Crystal record: Sr5MgS6 (C2/m)

Sr5MgS6 was built from Ca5MgS6 (C2/m) by replacing Ca by Sr.

How was it computed?
We optimised the atoms and lattice with plane-wave r2SCAN in our DFT code, keeping the symmetry. We then ran the hybrid HSE06 (VASP) on the result. For comparison we relaxed it with PBEsol (our DFT code).

Computing times, on virtual CPUs of a shared AMD EPYC server
Method | k-points | One run
r2SCAN (our DFT code) | 5×5×4 | 1.7 min on 1 CPU
PBEsol (our DFT code) | 5×5×4 | 47 s on 1 CPU
M06 (VASP) | 3×3×2 | not given
HSE06 (VASP) | 3×3×2 | not given
HSE06+BSE (VASP) | 4×4×4 | not given
One run is the wall time to compute the 12-atom cell from scratch, at fixed geometry with those k-points, plus any analysis of its bands, orbitals and charges, which differs between methods. The time of a method with +BSE in its name includes its semilocal bands and screening, but not the run whose gap it borrows.

The formation energy's elemental references include the S8 molecule.

Where are the atoms?
The crystal is monoclinic (C2/m). Its primitive cell in extended XYZ format, in Å:
12
Lattice="3.6272 -6.2861 0.0005 3.6272 6.2861 0.0005 -2.4192 0 6.8287" pbc="T T T"
Mg 2.418 0 3.415
S 0.142 0 5.034
S 4.693 0 1.796
S 3.565 -1.988 5.055
S 1.27 1.988 1.775
S 1.27 -1.988 1.775
S 3.565 1.988 5.055
Sr 0 0 0
Sr 3.627 -2.104 0.001
Sr 3.627 2.104 0.001
Sr 2.418 -4.194 3.415
Sr 2.418 4.194 3.415

What does the calculation predict?
Property | Method and value
Band gap (eV) | r2SCAN gives 3.00, HSE06 gives 3.54, PBEsol gives 2.37
Formation energy (eV/atom) | r2SCAN gives −2.295, PBEsol gives −2.040
Volume per atom (Å³) | r2SCAN gives 25.95, PBEsol gives 25.10
Mean static permittivity | r2SCAN gives 17.1, PBEsol gives 15.9

In r2SCAN the gap is indirect; the valence edge is mainly S p; the conduction edge is mainly Sr d. Excitons were added by the Bethe-Salpeter equation (HSE06+BSE, in VASP), on r2SCAN bands moved rigidly to the gap of HSE06. The equation's k-mesh and limited bands can put its refractive index 5% off, or 10% near the absorption edge. HSE06's gap is often 1 to 3 eV too narrow in a wide-gap crystal, and about 1 eV in a thin film, which puts the excitons too low by as much, and an index up to 15% too high. In HSE06+BSE, the mean refractive index at 589 nm is 2.37.

What is known of its stability?
At 0 K, r2SCAN finds no imaginary vibration at the zone centre, though the machine-learned potential SevenNet-0 finds it unstable, with imaginary vibration at the zone centre (down to 76i cm⁻¹).